Relaxed structures: MnFePdNi5

Biaxial strain was applied to MnFePdNi5 in the (001) plane. Positive strain is tensile. Indices refer to the conventional cell of the ordered crystal (P4/mmm). The atoms and the rest of the lattice relaxed, so that the only stress is the imposed one.

MnFePdNi5 (P4/mmm), -0.75% biaxial strain in the (001) plane, spin-polarized, relaxed in PBEsol (VASP):
{"group": "P4/mmm", "cell": {"a": 3.551, "c": 7.145}, "sites": [["Fe", "1b", 0, 0, 0.5], ["Mn", "1a", 0, 0, 0], ["Ni", "1c", 0.5, 0.5, 0], ["Ni", "4i", 0, 0.5, 0.2437], ["Pd", "1d", 0.5, 0.5, 0.5]]}

MnFePdNi5 (P4/mmm), -1.5% biaxial strain in the (001) plane, spin-polarized, relaxed in PBEsol (VASP):
{"group": "P4/mmm", "cell": {"a": 3.524, "c": 7.205}, "sites": [["Fe", "1b", 0, 0, 0.5], ["Mn", "1a", 0, 0, 0], ["Ni", "1c", 0.5, 0.5, 0], ["Ni", "4i", 0, 0.5, 0.2437], ["Pd", "1d", 0.5, 0.5, 0.5]]}

MnFePdNi5 (P4/mmm), -2.25% biaxial strain in the (001) plane, spin-polarized, relaxed in PBEsol (VASP):
{"group": "P4/mmm", "cell": {"a": 3.497, "c": 7.264}, "sites": [["Fe", "1b", 0, 0, 0.5], ["Mn", "1a", 0, 0, 0], ["Ni", "1c", 0.5, 0.5, 0], ["Ni", "4i", 0, 0.5, 0.2436], ["Pd", "1d", 0.5, 0.5, 0.5]]}

MnFePdNi5 (P4/mmm), -2.25% biaxial strain in the (001) plane, other dimensions held, spin-polarized, relaxed in PBEsol (VASP):
{"group": "P4/mmm", "cell": {"a": 3.497, "c": 7.083}, "sites": [["Fe", "1b", 0, 0, 0.5], ["Mn", "1a", 0, 0, 0], ["Ni", "1c", 0.5, 0.5, 0], ["Ni", "4i", 0, 0.5, 0.2433], ["Pd", "1d", 0.5, 0.5, 0.5]]}
